Computed properties of BaTi2SnS6 (P4/mmm)

BaTi2SnS6 was derived from PbTi2SnO6 (P4/mmm; itself made from PbTiO3 by substitution) by replacing O by S, then replacing Pb by Ba.

How was it computed?
The geometry is from PBE (VASP, 450 eV cutoff) under symmetry constraints. Single-point runs followed with SCAN (VASP). Values from the machine-learned potential PET-OMAD-S follow a separate relaxation.

Computing times, on virtual CPUs of a shared server
Method | k-points | One run
PBE (VASP) | 7×7×3 | 4.1 min on 1 CPU
SCAN (VASP) | 7×7×3 | 4.1 min on 4 CPUs
PET-OMAD-S | n/a | under 1 s on 1 CPU
One run is the wall time to compute the 10-atom cell from scratch, at fixed geometry with those k-points, plus any analysis of its bands, orbitals and charges, which differs between methods.

A machine-learned potential finds that this structure, once disturbed, distorts and gains at least 101 meV per atom. The density of states is a broadened average over interpolated bands, and can be 20% or more from the value at the Fermi level itself. The formation energy's elemental references include the S8 molecule. The k-mesh alone can make changes of about 3% in the density of states, so its trend here is hardly resolved.

Where are the atoms?
The crystal is tetragonal (P4/mmm). Its primitive cell in extended XYZ format, in Å:
10
Lattice="4.8049 0 0 0 4.8049 0 0 0 9.5247" pbc="T T T"
S 2.402 0 2.283
S 2.402 2.402 0
S 0 2.402 2.283
S 2.402 0 7.241
S 2.402 2.402 4.762
S 0 2.402 7.241
Ti 2.402 2.402 2.352
Ti 2.402 2.402 7.172
Sn 0 0 0
Ba 0 0 4.762

What is known of its stability?
At 0 K, PET-OMAD-S finds it unstable, with imaginary vibration at the zone centre (down to 131i cm⁻¹).

What does the calculation predict?
Property | Method and value
Formation energy (eV/atom) | PBE gives −1.132, PET-OMAD-S gives −1.219
Volume per atom (Å³) | PBE gives 21.99, PET-OMAD-S gives 21.05
Density of states at E_F (states/eV per atom) | PBE gives 0.25, SCAN gives 0.18

It has no band gap in PBE, and the states at the Fermi level are mainly S p and Ti d. With 9×9×4 k-points in place of 7×7×3, PBE gives a density of states at E_F of 0.28 states/eV per atom.